Relaxed structures from a DFT study of Nb on Hf's site in HfO2 (P21/c)

They can include metastable forms and reference structures, such as a clean host or a free molecule. Learned potentials proposed many of the starting structures, and made any amorphous part.

A periodic cell (Hf23NbO48, charge -2, net moment 1 μB), relaxed in DD-RSH-CAM:
72
Lattice="5.9776 -5.1817 -5.2301 5.9776 5.1817 -5.2301 3.3847 0 10.4407" pbc="T T T"
O 8.421 0.822 -7.007
Hf 10.228 -0.208 -6.768
Hf 7.341 -2.836 -6.286
Hf 7.299 2.387 -6.306
O 9.033 -1.721 -6.041
O 10.858 1.251 -5.289
O 6.199 3.886 -5.173
O 6.247 -1.253 -5.118
O 11.35 -1.256 -5.115
O 8.112 -3.442 -4.483
O 8.033 1.734 -4.416
Hf 9.737 -2.385 -4.174
Hf 4.742 -2.44 -4.118
Hf 9.742 2.83 -4.13
Hf 6.877 0.207 -3.707
Hf 11.984 0.223 -3.702
Nb 6.768 -4.88 -3.625
O 8.61 -0.848 -3.417
O 5.316 1.325 -2.746
O 10.428 1.348 -2.713
O 5.059 -3.806 -2.58
O 5.806 -1.284 -2.484
O 10.899 -1.322 -2.49
O 5.77 3.791 -2.502
O 7.593 -4.31 -1.779
O 2.526 0.864 -1.847
O 7.628 0.881 -1.822
O 12.746 0.885 -1.837
Hf 4.222 -0.231 -1.54
Hf 9.331 -0.213 -1.53
Hf 14.47 -0.219 -1.537
Hf 6.42 -2.813 -1.121
Hf 6.439 2.378 -1.105
O 3.054 -1.74 -0.805
O 8.157 -1.712 -0.805
O 8.157 3.464 -0.801
O 4.909 1.25 -0.138
O 9.995 1.257 -0.122
O 5.349 -1.257 0.116
O 10.459 -1.258 0.116
O 7.197 -3.473 0.789
O 7.198 1.705 0.786
O 12.307 1.692 0.783
Hf 8.901 -2.392 1.071
Hf 8.902 2.81 1.068
Hf 6.016 0.211 1.519
Hf 11.132 0.213 1.539
O 2.632 -0.851 1.808
O 7.723 -0.886 1.808
O 12.818 -0.894 1.813
O 7.721 4.293 1.816
O 9.586 -3.874 2.458
O 4.465 1.341 2.482
O 9.546 1.339 2.482
O 10.015 -1.356 2.72
O 4.94 -1.329 2.731
O 10.049 3.842 2.69
O 6.768 0.885 3.391
Hf 3.326 -0.209 3.648
Hf 8.475 -0.232 3.697
Hf 5.585 2.377 4.132
Hf 5.603 -2.805 4.152
O 7.299 -1.706 4.43
O 7.262 3.496 4.427
O 9.08 -3.904 5.045
O 9.124 1.243 5.094
O 4.027 1.258 5.084
O 4.486 -1.26 5.325
O 6.341 1.713 5.996
Hf 8.066 2.84 6.293
Hf 5.186 0.2 6.722
O 6.887 -0.891 7.025

A periodic cell (Hf23NbO48, charge -3), relaxed in DD-RSH-CAM:
72
Lattice="5.9776 -5.1817 -5.2301 5.9776 5.1817 -5.2301 3.3847 0 10.4407" pbc="T T T"
O 8.434 0.809 -7.009
Hf 10.229 -0.211 -6.772
Hf 7.353 -2.87 -6.273
Hf 7.312 2.379 -6.343
O 9.032 -1.7 -6.006
O 10.881 1.247 -5.285
O 6.311 3.806 -5.239
O 11.361 -1.256 -5.105
O 6.239 -1.237 -5.108
O 8.091 -3.422 -4.463
O 8.065 1.715 -4.44
Hf 9.731 -2.371 -4.169
Hf 4.734 -2.448 -4.123
Hf 9.745 2.84 -4.143
Nb 6.657 -4.909 -3.745
Hf 6.874 0.228 -3.724
Hf 11.995 0.222 -3.684
O 8.607 -0.845 -3.4
O 5.345 1.334 -2.75
O 10.431 1.356 -2.717
O 5.057 -3.789 -2.568
O 5.838 -1.302 -2.488
O 10.902 -1.311 -2.48
O 5.779 3.797 -2.485
O 2.581 0.889 -1.875
O 7.572 -4.272 -1.843
O 7.644 0.902 -1.828
O 12.75 0.909 -1.838
Hf 4.246 -0.227 -1.561
Hf 9.333 -0.205 -1.526
Hf 14.512 -0.195 -1.494
Hf 6.426 -2.819 -1.104
Hf 6.433 2.379 -1.106
O 3.089 -1.747 -0.831
O 8.153 -1.697 -0.791
O 8.143 3.493 -0.798
O 4.904 1.254 -0.138
O 9.987 1.271 -0.131
O 5.359 -1.246 0.12
O 10.454 -1.25 0.12
O 7.218 -3.485 0.783
O 7.21 1.709 0.779
O 12.292 1.697 0.788
Hf 8.914 -2.385 1.083
Hf 8.912 2.836 1.069
Hf 6.021 0.226 1.516
Hf 11.129 0.205 1.55
O 2.607 -0.863 1.791
O 7.711 -0.893 1.814
O 7.728 4.293 1.84
O 12.733 -0.941 1.881
O 9.616 -3.882 2.444
O 4.467 1.347 2.474
O 9.545 1.346 2.473
O 9.99 -1.357 2.73
O 4.923 -1.315 2.721
O 10.083 3.854 2.663
O 6.78 0.908 3.374
Hf 3.291 -0.187 3.614
Hf 8.48 -0.232 3.712
Hf 5.594 -2.792 4.15
Hf 5.606 2.386 4.14
O 7.254 -1.656 4.442
O 7.268 3.534 4.431
O 8.987 -3.754 4.959
O 9.139 1.243 5.081
O 4.024 1.276 5.067
O 4.479 -1.242 5.31
O 6.357 1.73 5.974
Hf 8.112 2.942 6.272
Hf 5.209 0.219 6.701
O 6.904 -0.879 7.02
